Orthorhombic CaLaInSn from first principles

This crystal was built from CaLaGaSi (Amm2) by replacing Si by Sn, then replacing Ga by In.

r2SCAN: meta-GGA DFT, gave the structure
HSE06: hybrid DFT, relaxed for itself
PBEsol: plane-wave DFT, relaxed for itself
PET-MAD-S 1.6: machine-learned potential, relaxed for itself

Computing times, on virtual CPUs of a shared AMD EPYC server
Method | k-points | One run
r2SCAN | 8×8×8 | 73 s on 1 CPU
PBEsol | 8×8×8 | 32 s on 1 CPU
r2SCAN+SOC | 8×8×8 | 2.4 min on 1 CPU
HSE06 | 7×7×7 | 68 s on 4 CPUs
PET-MAD-S 1.6 | n/a | under 1 s on 1 CPU
One run is the wall time to compute the 4-atom cell from scratch, at fixed geometry with those k-points, plus any analysis of its bands, orbitals and charges, which differs between methods.

The Fermi velocity is from interpolated bands, which at times puts it 10 to 20% too low. HSE06 tends to make a metal's bands too wide and its moments too large, so a GGA is often nearer to measurement. The density of states is a broadened average over interpolated bands, and can be 20% or more from the value at the Fermi level itself.

Property | r2SCAN | HSE06 | PBEsol | PET-MAD-S 1.6
Formation energy (eV/atom) | −0.759 | −0.726 | −0.656 | −0.764
Volume per atom (Å³) | 31.77 | 31.76 | 30.54 | 31.19
Bulk modulus (GPa) | 47 | 47 | 49 | 46
Density of states at E_F (states/eV per atom) | 0.54 | 0.44 | 0.63 | n/a
Shear modulus (GPa) | 27 | 28 | 25 | 26
Debye temperature from elasticity (K) | 235 | 238 | 226 | 230
Highest phonon at Γ (cm⁻¹) | n/a | 161 | 163 | 158
Mean Fermi velocity (10⁵ m/s) | 3.3 | 4.0 | 3.0 | n/a

It has no band gap in r2SCAN. It has none in HSE06 either.

At 0 K, PBEsol finds no imaginary vibration at the zone centre.

The crystal is orthorhombic (Amm2). Its primitive cell in extended XYZ format, in Å:
4
Lattice="4.4808 0 0 0 2.4007 5.9073 0 -2.4007 5.9073" pbc="T T T"
Sn 0 0 3.315
Ca 0 0 11.776
In 2.24 0 5.246
La 2.24 0 8.562